Relaxed structures: Zr2V3Ru

In Zr2V3Ru, one Zr atom in 12 was replaced by Ti or Hf. All runs used one cell of 36 atoms, in which the atoms and the lattice relaxed.

Zr2V3Ru (P63/mmc), relaxed in HSE06:
{"group": "P6_3/mmc", "cell": {"a": 5.267, "c": 8.116}, "sites": [["Ru", "2a", 0, 0, 0], ["V", "6h", 0.1687, 0.3373, 0.25], ["Zr", "4f", "1/3", "2/3", 0.5598]]}

Ti substituting for Zr in Zr2V3Ru (P63/mmc), 1 in 12, relaxed in r2SCAN:
{"group": "R3", "cell": {"a": 9.119, "c": 24.498}, "sites": [["Ru", "9b", 0.0001, 0.6682, 0.6666], ["Ru", "9b", 0.0002, 0.6668, 0.5002], ["Ti", "3a", 0, 0, 0.6468], ["V", "9b", 0.0001, 0.835, 0.4168], ["V", "9b", 0.0001, 0.835, 0.0832], ["V", "9b", 0.0002, 0.4986, 0.5836], ["V", "9b", 0.0032, 0.4993, 0.2504], ["V", "9b", 0.1632, 0.163, 0.7484], ["V", "9b", 0.1661, 0.3368, 0.2508], ["Zr", "3a", 0, 0, 0.1869], ["Zr", "3a", 0, 0, 0.3136], ["Zr", "3a", 0, 0, 0.5212], ["Zr", "3a", 0, 0, 0.853], ["Zr", "3a", 0, 0, 0.98], ["Zr", "9b", 0.0001, 0.3308, 0.6862], ["Zr", "9b", 0.0001, 0.3336, 0.1467]]}

Ti substituting for Zr in Zr2V3Ru (P63/mmc), 1 in 12, relaxed in PBEsol:
{"group": "R3", "cell": {"a": 9.021, "c": 24.378}, "sites": [["Ru", "9b", 0.0001, 0.6683, 0.3333], ["Ru", "9b", 0.0002, 0.6668, 0.1668], ["Ti", "3a", 0, 0, 0.3135], ["V", "9b", 0, 0.8352, 0.0834], ["V", "9b", 0.0002, 0.8352, 0.7499], ["V", "9b", 0.0002, 0.4983, 0.2503], ["V", "9b", 0.0033, 0.4992, 0.9171], ["V", "9b", 0.1631, 0.1629, 0.4152], ["V", "9b", 0.1659, 0.3368, 0.9174], ["Zr", "3a", 0, 0, 0.1877], ["Zr", "3a", 0, 0, 0.5197], ["Zr", "3a", 0, 0, 0.6467], ["Zr", "3a", 0, 0, 0.8535], ["Zr", "3a", 0, 0, 0.9802], ["Zr", "9b", 0.0001, 0.3336, 0.8134], ["Zr", "9b", 0.0001, 0.3307, 0.3528]]}

Ti substituting for Zr in Zr2V3Ru (P63/mmc), 1 in 12, relaxed in HSE06:
{"group": "R3", "cell": {"a": 9.091, "c": 24.299}, "sites": [["Ru", "9b", 0, 0.6681, 0.6666], ["Ru", "9b", 0.0002, 0.6668, 0.5002], ["Ti", "3a", 0, 0, 0.647], ["V", "9b", 0.0001, 0.8351, 0.0832], ["V", "9b", 0.0001, 0.8351, 0.4169], ["V", "9b", 0.0002, 0.4986, 0.5836], ["V", "9b", 0.0034, 0.4991, 0.2503], ["V", "9b", 0.1629, 0.1627, 0.7481], ["V", "9b", 0.1661, 0.337, 0.2509], ["Zr", "3a", 0, 0, 0.1869], ["Zr", "3a", 0, 0, 0.3136], ["Zr", "3a", 0, 0, 0.5214], ["Zr", "3a", 0, 0, 0.8529], ["Zr", "3a", 0, 0, 0.98], ["Zr", "9b", 0, 0.3331, 0.48], ["Zr", "9b", 0.0002, 0.3308, 0.6862]]}

Hf substituting for Zr in Zr2V3Ru (P63/mmc), 1 in 12, relaxed in r2SCAN:
{"group": "R3", "cell": {"a": 9.139, "c": 24.555}, "sites": [["Hf", "3a", 0, 0, 0.9799], ["Ru", "9b", 0, 0.6667, 0.8334], ["Ru", "9b", 0, 0.6676, 0], ["V", "9b", 0.0001, 0.4986, 0.9167], ["V", "9b", 0.0001, 0.8352, 0.7501], ["V", "9b", 0.0012, 0.4984, 0.5834], ["V", "9b", 0.1644, 0.1643, 0.083], ["V", "9b", 0.1648, 0.1648, 0.4167], ["V", "9b", 0.1651, 0.3346, 0.5835], ["Zr", "3a", 0, 0, 0.1865], ["Zr", "3a", 0, 0, 0.3134], ["Zr", "3a", 0, 0, 0.52], ["Zr", "3a", 0, 0, 0.6468], ["Zr", "3a", 0, 0, 0.8534], ["Zr", "9b", 0, 0.3334, 0.8134], ["Zr", "9b", 0, 0.3331, 0.0198]]}

Hf substituting for Zr in Zr2V3Ru (P63/mmc), 1 in 12, relaxed in PBEsol:
{"group": "R3", "cell": {"a": 9.041, "c": 24.43}, "sites": [["Hf", "3a", 0, 0, 0.6466], ["Ru", "9b", 0, 0.6667, 0.1667], ["Ru", "9b", 0.0001, 0.6676, 0.6667], ["V", "9b", 0, 0.4983, 0.5834], ["V", "9b", 0.0001, 0.8354, 0.4167], ["V", "9b", 0.0011, 0.4981, 0.2501], ["V", "9b", 0.1642, 0.1641, 0.7497], ["V", "9b", 0.1646, 0.1645, 0.0833], ["V", "9b", 0.1648, 0.3344, 0.2502], ["Zr", "3a", 0, 0, 0.1866], ["Zr", "3a", 0, 0, 0.3135], ["Zr", "3a", 0, 0, 0.52], ["Zr", "3a", 0, 0, 0.8532], ["Zr", "3a", 0, 0, 0.9801], ["Zr", "9b", 0, 0.3332, 0.6865], ["Zr", "9b", 0, 0.3334, 0.8134]]}

Hf substituting for Zr in Zr2V3Ru (P63/mmc), 1 in 12, relaxed in HSE06:
{"group": "R3", "cell": {"a": 9.113, "c": 24.361}, "sites": [["Hf", "3a", 0, 0, 0.3132], ["Ru", "9b", 0, 0.6667, 0.8334], ["Ru", "9b", 0, 0.6674, 0.3333], ["V", "9b", 0.0001, 0.4984, 0.25], ["V", "9b", 0.0001, 0.8353, 0.0834], ["V", "9b", 0.001, 0.4982, 0.9167], ["V", "9b", 0.1644, 0.1643, 0.4164], ["V", "9b", 0.1647, 0.1646, 0.75], ["V", "9b", 0.1649, 0.3344, 0.9168], ["Zr", "3a", 0, 0, 0.1867], ["Zr", "3a", 0, 0, 0.5199], ["Zr", "3a", 0, 0, 0.6467], ["Zr", "3a", 0, 0, 0.8533], ["Zr", "3a", 0, 0, 0.9801], ["Zr", "9b", 0, 0.3334, 0.48], ["Zr", "9b", 0, 0.3333, 0.3532]]}
